Relaxed structures: Hf3SnN2

One point defect at a time was put into Hf3SnN2: Sn vacancy; Hf vacancy (6-fold site); Sn-on-Hf antisite (6-fold site). The perfect cell has 36 atoms. Its lattice was held, and the atoms relaxed.

Hf3SnN2 (P63/mmc), relaxed in r2SCAN:
{"group": "P6_3/mmc", "cell": {"a": 3.197, "c": 20.144}, "sites": [["Hf", "2a", 0, 0, 0], ["Hf", "4f", "1/3", "2/3", 0.6306], ["N", "4f", "1/3", "2/3", 0.063], ["Sn", "2b", 0, 0, 0.25]]}

Hf3SnN2 (P63/mmc), relaxed in PBEsol:
{"group": "P6_3/mmc", "cell": {"a": 3.183, "c": 19.938}, "sites": [["Hf", "2a", 0, 0, 0], ["Hf", "4f", "1/3", "2/3", 0.6303], ["N", "4f", "1/3", "2/3", 0.0642], ["Sn", "2b", 0, 0, 0.25]]}

A neutral Sn vacancy in Hf3SnN2 (P63/mmc), 36-atom cell, relaxed in r2SCAN:
{"group": "P-62m", "cell": {"a": 5.537, "c": 20.144}, "sites": [["Hf", "2e", 0, 0, 0.248], ["Hf", "4h", "1/3", "2/3", 0.2483], ["Hf", "6i", 0, 0.3328, 0.1188], ["Hf", "6i", 0, 0.6665, 0.3806], ["N", "6i", 0, 0.3326, 0.3125], ["N", "6i", 0, 0.663, 0.1858], ["Sn", "1b", 0, 0, 0.5], ["Sn", "2c", "1/3", "2/3", 0], ["Sn", "2d", "1/3", "2/3", 0.5]]}

A neutral Sn vacancy in Hf3SnN2 (P63/mmc), 36-atom cell, relaxed in PBEsol:
{"group": "P-62m", "cell": {"a": 5.513, "c": 19.938}, "sites": [["Hf", "2e", 0, 0, 0.2479], ["Hf", "4h", "1/3", "2/3", 0.2484], ["Hf", "6i", 0, 0.3329, 0.1191], ["Hf", "6i", 0, 0.6666, 0.3801], ["N", "6i", 0, 0.3326, 0.3136], ["N", "6i", 0, 0.6627, 0.1841], ["Sn", "1b", 0, 0, 0.5], ["Sn", "2c", "1/3", "2/3", 0], ["Sn", "2d", "1/3", "2/3", 0.5]]}

A neutral Hf vacancy (6-fold site) in Hf3SnN2 (P63/mmc), 36-atom cell, relaxed in r2SCAN:
{"group": "P-31m", "cell": {"a": 5.537, "c": 20.144}, "sites": [["Hf", "1b", 0, 0, 0.5], ["Hf", "2c", "1/3", "2/3", 0], ["Hf", "2d", "1/3", "2/3", 0.5], ["Hf", "6k", 0, 0.3171, 0.1259], ["Hf", "6k", 0, 0.3339, 0.368], ["N", "6k", 0, 0.3334, 0.5632], ["N", "6k", 0, 0.3497, 0.9331], ["Sn", "2e", 0, 0, 0.2484], ["Sn", "4h", "1/3", "2/3", 0.2461]]}

A neutral Hf vacancy (6-fold site) in Hf3SnN2 (P63/mmc), 36-atom cell, relaxed in PBEsol:
{"group": "P-31m", "cell": {"a": 5.513, "c": 19.938}, "sites": [["Hf", "1b", 0, 0, 0.5], ["Hf", "2c", "1/3", "2/3", 0], ["Hf", "2d", "1/3", "2/3", 0.5], ["Hf", "6k", 0, 0.3191, 0.1255], ["Hf", "6k", 0, 0.3336, 0.3685], ["N", "6k", 0, 0.3332, 0.5646], ["N", "6k", 0, 0.3457, 0.9329], ["Sn", "2e", 0, 0, 0.2484], ["Sn", "4h", "1/3", "2/3", 0.2464]]}

A neutral Sn-on-Hf antisite (6-fold site) in Hf3SnN2 (P63/mmc), 36-atom cell, relaxed in r2SCAN:
{"group": "P-31m", "cell": {"a": 5.537, "c": 20.144}, "sites": [["Hf", "1b", 0, 0, 0.5], ["Hf", "2c", "1/3", "2/3", 0], ["Hf", "2d", "1/3", "2/3", 0.5], ["Hf", "6k", 0, 0.3248, 0.134], ["Hf", "6k", 0, 0.3343, 0.37], ["N", "6k", 0, 0.3331, 0.5628], ["N", "6k", 0, 0.3538, 0.9311], ["Sn", "1a", 0, 0, 0], ["Sn", "2e", 0, 0, 0.2525], ["Sn", "4h", "1/3", "2/3", 0.2511]]}

A neutral Sn-on-Hf antisite (6-fold site) in Hf3SnN2 (P63/mmc), 36-atom cell, relaxed in PBEsol:
{"group": "P-31m", "cell": {"a": 5.513, "c": 19.938}, "sites": [["Hf", "1b", 0, 0, 0.5], ["Hf", "2c", "1/3", "2/3", 0], ["Hf", "2d", "1/3", "2/3", 0.5], ["Hf", "6k", 0, 0.3248, 0.1338], ["Hf", "6k", 0, 0.3338, 0.3705], ["N", "6k", 0, 0.3331, 0.564], ["N", "6k", 0, 0.3526, 0.9298], ["Sn", "1a", 0, 0, 0], ["Sn", "2e", 0, 0, 0.2528], ["Sn", "4h", "1/3", "2/3", 0.2514]]}
